Magnetic moments of RbCaCo4P4 (P4/mmm)

The starting structure is that of RbCaFe4As4 (P4/mmm), with Fe replaced by Co, and As replaced by P.

VASP relaxed the atoms and the lattice in PBE, with PBE PAW potentials (P, Ca_pv, Co, Rb_sv), a 520 eV cutoff, Gaussian smearing of 0.1 eV and 7×7×2 k-points along the computed cell's own vectors. The spins are collinear and spin–orbit coupling is left out, so no moment has an orbital part. An atom's moment is the part within a sphere round it, so the atoms' moments needn't add up to the cell's. In a test, a search of spin orders like the one below ended with antiparallel spins for three in four known antiferromagnets, and with parallel ones for seven in eight ferromagnets.

Computing times, on virtual CPUs of a shared server
Method | k-points | Work | Runs | Total CPU time
PBE (VASP) | 7×7×2 | 1 cell of 10 atoms, relaxed | 5 | 59 min
A total includes any relaxation, mostly from another method's geometry, and further runs for band edges, spin states, other properties or references, whose cells and meshes can differ.

The PBE formation energy is against the pure elements, each relaxed by the same method, and has no fitted corrections. In a test on known compounds, such values lay typically 0.05 eV per atom from measured enthalpies, and over 0.18 in one case of ten. It doesn't show whether the crystal is stable against other compounds.

The crystal is tetragonal, P4/mmm (No. 123), with a = 3.704 Å, c = 12.473 Å. These and the sites are of the conventional cell, and the computed one has 10 atoms.

Element | Site | Position | Spin moment in PBE (μB)
P | 2g | 0, 0, 0.3178 | 0.00
P | 2h | 1/2, 1/2, 0.1256 | 0.01
Ca | 1a | 0, 0, 0 | 0.02
Co | 4i | 0, 1/2, 0.2211 | 0.11
Rb | 1d | 1/2, 1/2, 1/2 | 0.00

Net spin moment of the 10-atom cell: PBE gives 0.53 μB
Formation energy: PBE gives −0.710 eV/atom
Volume: PBE gives 17.11 Å³ per atom

In PBE the state given has parallel spins, and no gap or one of under 0.1 eV. Its spins started with sizes of 2.5 μB on Co. The crystal was first relaxed from a start with parallel spins, and two other patterns of signs were then tried at that geometry. The first state is the one given. The nearest other had antiparallel spins that cancel, and lay within 1 meV per atom of Co of it, above or below. So small a difference leaves the true order open. The relaxation kept the symmetry of the atoms and their starting spins. Any distortions of under 0.02 Å were then averaged out.